Relaxed structures: Mo2S3

Biaxial strain was applied to Mo2S3 in the (100) plane. Positive strain is tensile. The atoms and the rest of the lattice relaxed, so that the only stress is the imposed one.

Mo2S3 (P21/m), relaxed in PBE (GPAW):
{"group": "P2_1/m", "cell": {"a": 6.154, "b": 3.206, "c": 8.67, "beta": 102.79}, "sites": [["Mo", "2e", 0.1086, 0.75, 0.6273], ["Mo", "2e", 0.3133, 0.75, 0.0097], ["S", "2e", 0.0279, 0.25, 0.8429], ["S", "2e", 0.2727, 0.25, 0.4857], ["S", "2e", 0.4937, 0.25, 0.1969]]}

Mo2S3 (P21/m), -2.4% biaxial strain in the (100) plane, relaxed in PBE (GPAW):
{"group": "P2_1/m", "cell": {"a": 6.243, "b": 3.129, "c": 8.461, "beta": 102.2}, "sites": [["Mo", "2e", 0.1089, 0.75, 0.6292], ["Mo", "2e", 0.3139, 0.75, 0.0117], ["S", "2e", 0.0282, 0.25, 0.8455], ["S", "2e", 0.268, 0.25, 0.4781], ["S", "2e", 0.4973, 0.25, 0.2017]]}

Mo2S3 (P21/m), -1.2% biaxial strain in the (100) plane, relaxed in PBE (GPAW):
{"group": "P2_1/m", "cell": {"a": 6.194, "b": 3.168, "c": 8.566, "beta": 102.44}, "sites": [["Mo", "2e", 0.1088, 0.75, 0.6284], ["Mo", "2e", 0.3137, 0.75, 0.0108], ["S", "2e", 0.0281, 0.25, 0.8441], ["S", "2e", 0.2704, 0.25, 0.4819], ["S", "2e", 0.4953, 0.25, 0.1994]]}

Mo2S3 (P21/m), +1.2% biaxial strain in the (100) plane, relaxed in PBE (GPAW):
{"group": "P2_1/m", "cell": {"a": 6.117, "b": 3.245, "c": 8.774, "beta": 103.21}, "sites": [["Mo", "2e", 0.1084, 0.75, 0.6254], ["Mo", "2e", 0.3129, 0.75, 0.0088], ["S", "2e", 0.0276, 0.25, 0.8418], ["S", "2e", 0.2752, 0.25, 0.4896], ["S", "2e", 0.4928, 0.25, 0.1944]]}

Mo2S3 (P21/m), +2.4% biaxial strain in the (100) plane, relaxed in PBE (GPAW):
{"group": "P2_1/m", "cell": {"a": 6.082, "b": 3.283, "c": 8.878, "beta": 103.65}, "sites": [["Mo", "2e", 0.108, 0.75, 0.6229], ["Mo", "2e", 0.3126, 0.75, 0.0084], ["S", "2e", 0.0275, 0.25, 0.8411], ["S", "2e", 0.2781, 0.25, 0.4934], ["S", "2e", 0.493, 0.25, 0.192]]}

Mo2S3 (P21/m), +2.4% biaxial strain in the (100) plane, other dimensions held, relaxed in PBE (GPAW):
{"group": "P2_1/m", "cell": {"a": 6.161, "b": 3.283, "c": 8.878, "beta": 103.08}, "sites": [["Mo", "2e", 0.1071, 0.75, 0.6225], ["Mo", "2e", 0.3145, 0.75, 0.0097], ["S", "2e", 0.0307, 0.25, 0.8425], ["S", "2e", 0.2739, 0.25, 0.4911], ["S", "2e", 0.4946, 0.25, 0.1921]]}
